Co2FeCd (Fm-3m)

This crystal was modelled from Co2FeAl (Fm-3m; itself made from CoFe by substitution) by replacing Al by Cd.

How was it computed?
The geometry is from PBE (VASP, 450 eV cutoff) under symmetry constraints. Single-point runs followed with r2SCAN (VASP). Values from the machine-learned potential SevenNet-0 and revPBE (GPAW) follow a separate relaxation.

Computing times, on virtual CPUs of a shared server
Method | k-points | One run
PBE (VASP) | 11×11×11 | not given
revPBE (GPAW) | 11×11×11 | 2.5 min on 2 CPUs
r2SCAN (VASP) | 11×11×11 | not given
SevenNet-0 | n/a | under 1 s on 1 CPU
One run is the wall time to compute the 4-atom cell from scratch, at fixed geometry with those k-points, plus any analysis of its bands, orbitals and charges, which differs between methods.

The density of states is a broadened average over interpolated bands, and can be 20% or more from the value at the Fermi level itself. The Fermi velocity is from interpolated bands, which at times puts it 10 to 20% too low. The spins were started parallel, and another order may lie lower.

Where are the atoms?
The crystal is cubic (Fm-3m). Its primitive cell in extended XYZ format, in Å:
4
Lattice="0 4.2189 0 2.9832 2.1094 2.1094 2.9832 2.1094 -2.1094" pbc="T T T"
Cd 2.983 4.219 0
Fe 0 0 0
Co 1.492 2.109 0
Co 4.475 6.328 0

What does the calculation predict?
Property | PBE | SevenNet-0 | r2SCAN | revPBE
Formation energy (eV/atom) | 0.264 | 0.213 | n/a | 0.239
Spin moment per atom (μB) | 1.35 | n/a | 1.51 | 1.39
Volume per atom (Å³) | 13.27 | 13.20 | n/a | 13.56
Bulk modulus (GPa) | 148 | 174 | n/a | n/a
Density of states at E_F (states/eV per atom) | 0.96 | n/a | 0.97 | 1.00
Shear modulus (GPa) | 43 | 41 | n/a | n/a
Highest phonon at Γ (cm⁻¹) | 234 | 205 | n/a | n/a
Mean Fermi velocity (10⁵ m/s) | 2.6 | n/a | 3.1 | 2.7

It has no band gap in PBE, and the states at the Fermi level are mainly Co d. Local-orbital PBE in the program CP2K has no result, as it didn't converge within the allowed steps.

What is known of its stability?
At 0 K, PBE finds no imaginary vibration at the zone centre. In PBE it is unstable against its elements.